Relaxed structures: GaN

A uniaxial stress strained GaN along [1-100]. Positive strain is tensile. The atoms and the rest of the lattice relaxed, so that the only stress is the imposed one.

GaN (P63mc), -2.4% uniaxial strain along [1-100], relaxed in PBEsol (VASP):
{"group": "Cmc2_1", "cell": {"a": 3.209, "b": 5.377, "c": 5.203}, "sites": [["Ga", "4a", 0, 0.3324, 0.0002], ["N", "4a", 0, 0.3298, 0.3748]]}

GaN (P63mc), -2.4% uniaxial strain along [1-100], relaxed in optB88-vdW (SIESTA):
{"group": "Cmc2_1", "cell": {"a": 3.255, "b": 5.454, "c": 5.283}, "sites": [["Ga", "4a", 0, 0.3323, 0.0003], ["N", "4a", 0, 0.33, 0.3747]]}

GaN (P63mc), -1.2% uniaxial strain along [1-100], relaxed in PBEsol (VASP):
{"group": "Cmc2_1", "cell": {"a": 3.194, "b": 5.443, "c": 5.193}, "sites": [["Ga", "4a", 0, 0.3329, 0.9997], ["N", "4a", 0, 0.3317, 0.3753]]}

GaN (P63mc), -1.2% uniaxial strain along [1-100], relaxed in optB88-vdW (SIESTA):
{"group": "Cmc2_1", "cell": {"a": 3.24, "b": 5.521, "c": 5.275}, "sites": [["Ga", "4a", 0, 0.333, 0.9998], ["N", "4a", 0, 0.3316, 0.3752]]}

GaN (P63mc), +1.2% uniaxial strain along [1-100], relaxed in PBEsol (VASP):
{"group": "Cmc2_1", "cell": {"a": 3.17, "b": 5.576, "c": 5.173}, "sites": [["Ga", "4a", 0, 0.3337, 0.4987], ["N", "4a", 0, 0.3348, 0.8763]]}

GaN (P63mc), +1.2% uniaxial strain along [1-100], relaxed in optB88-vdW (SIESTA):
{"group": "Cmc2_1", "cell": {"a": 3.215, "b": 5.655, "c": 5.256}, "sites": [["Ga", "4a", 0, 0.3337, 0.4989], ["N", "4a", 0, 0.3348, 0.8761]]}

GaN (P63mc), +2.4% uniaxial strain along [1-100], relaxed in PBEsol (VASP):
{"group": "Cmc2_1", "cell": {"a": 3.159, "b": 5.642, "c": 5.163}, "sites": [["Ga", "4a", 0, 0.3341, 0.4982], ["N", "4a", 0, 0.3362, 0.8768]]}

GaN (P63mc), +2.4% uniaxial strain along [1-100], relaxed in PBE (GPAW):
{"group": "Cmc2_1", "cell": {"a": 3.231, "b": 5.775, "c": 5.271}, "sites": [["Ga", "4a", 0, 0.334, 0.4979], ["N", "4a", 0, 0.3364, 0.8771]]}

GaN (P63mc), +2.4% uniaxial strain along [1-100], relaxed in optB88-vdW (SIESTA):
{"group": "Cmc2_1", "cell": {"a": 3.205, "b": 5.722, "c": 5.247}, "sites": [["Ga", "4a", 0, 0.334, 0.4985], ["N", "4a", 0, 0.3362, 0.8765]]}

GaN (P63mc), +2.4% uniaxial strain along [1-100], other dimensions held, relaxed in PBEsol (VASP):
{"group": "Cmc2_1", "cell": {"a": 3.181, "b": 5.642, "c": 5.183}, "sites": [["Ga", "4a", 0, 0.3339, 0.4982], ["N", "4a", 0, 0.3355, 0.8768]]}

GaN (P63mc), +2.4% uniaxial strain along [1-100], other dimensions held, relaxed in optB88-vdW (SIESTA):
{"group": "Cmc2_1", "cell": {"a": 3.226, "b": 5.722, "c": 5.265}, "sites": [["Ga", "4a", 0, 0.3335, 0.4985], ["N", "4a", 0, 0.3357, 0.8765]]}
